Relaxed structures: KZnP

In KZnP, every Zn atom was replaced by Cu or Sn. Each began in the structure of KZnP, and the atoms and the lattice relaxed within its symmetry.

KZnP (P63/mmc), relaxed in r2SCAN (VASP):
{"group": "P6_3/mmc", "cell": {"a": 4.06, "c": 10.16}, "sites": [["K", "2a", 0, 0, 0], ["P", "2c", "1/3", "2/3", 0.25], ["Zn", "2d", "1/3", "2/3", 0.75]]}

KZnP (P63/mmc), relaxed in PBEsol (Quantum ESPRESSO):
{"group": "P6_3/mmc", "cell": {"a": 4.038, "c": 10.031}, "sites": [["K", "2a", 0, 0, 0], ["P", "2c", "1/3", "2/3", 0.25], ["Zn", "2d", "1/3", "2/3", 0.75]]}

KZnP (P63/mmc), relaxed in PBEsol+D3 (GPAW):
{"group": "P6_3/mmc", "cell": {"a": 4.018, "c": 10.004}, "sites": [["K", "2a", 0, 0, 0], ["P", "2c", "1/3", "2/3", 0.25], ["Zn", "2d", "1/3", "2/3", 0.75]]}

KCuP (P63/mmc), relaxed in PBEsol (Quantum ESPRESSO):
{"group": "P6_3/mmc", "cell": {"a": 3.856, "c": 10.28}, "sites": [["Cu", "2d", "1/3", "2/3", 0.75], ["K", "2a", 0, 0, 0], ["P", "2c", "1/3", "2/3", 0.25]]}

KCuP (P63/mmc), relaxed in PBEsol+D3 (GPAW):
{"group": "P6_3/mmc", "cell": {"a": 3.848, "c": 10.191}, "sites": [["Cu", "2d", "1/3", "2/3", 0.75], ["K", "2a", 0, 0, 0], ["P", "2c", "1/3", "2/3", 0.25]]}

KSnP (P63/mmc), unstable to distortion according to a learned potential, relaxed in PBEsol (Quantum ESPRESSO):
{"group": "P6_3/mmc", "cell": {"a": 4.596, "c": 10.019}, "sites": [["K", "2a", 0, 0, 0], ["P", "2c", "1/3", "2/3", 0.25], ["Sn", "2d", "1/3", "2/3", 0.75]]}

KSnP (P63/mmc), unstable to distortion according to a learned potential, relaxed in PBEsol+D3 (GPAW):
{"group": "P6_3/mmc", "cell": {"a": 4.587, "c": 9.811}, "sites": [["K", "2a", 0, 0, 0], ["P", "2c", "1/3", "2/3", 0.25], ["Sn", "2d", "1/3", "2/3", 0.75]]}

KSnP (P63/mmc), held on the lattice of KZnP, relaxed in r2SCAN (VASP):
{"group": "P6_3/mmc", "cell": {"a": 4.06, "c": 10.159}, "sites": [["K", "2a", 0, 0, 0], ["P", "2c", "1/3", "2/3", 0.25], ["Sn", "2d", "1/3", "2/3", 0.75]]}

KSnP (P63/mmc), held on the lattice of KZnP, relaxed in PBEsol (Quantum ESPRESSO):
{"group": "P6_3/mmc", "cell": {"a": 4.038, "c": 10.033}, "sites": [["K", "2a", 0, 0, 0], ["P", "2c", "1/3", "2/3", 0.25], ["Sn", "2d", "1/3", "2/3", 0.75]]}

KSnP (P63/mmc), held on the lattice of KZnP, relaxed in PBEsol+D3 (GPAW):
{"group": "P6_3/mmc", "cell": {"a": 4.018, "c": 10.002}, "sites": [["K", "2a", 0, 0, 0], ["P", "2c", "1/3", "2/3", 0.25], ["Sn", "2d", "1/3", "2/3", 0.75]]}
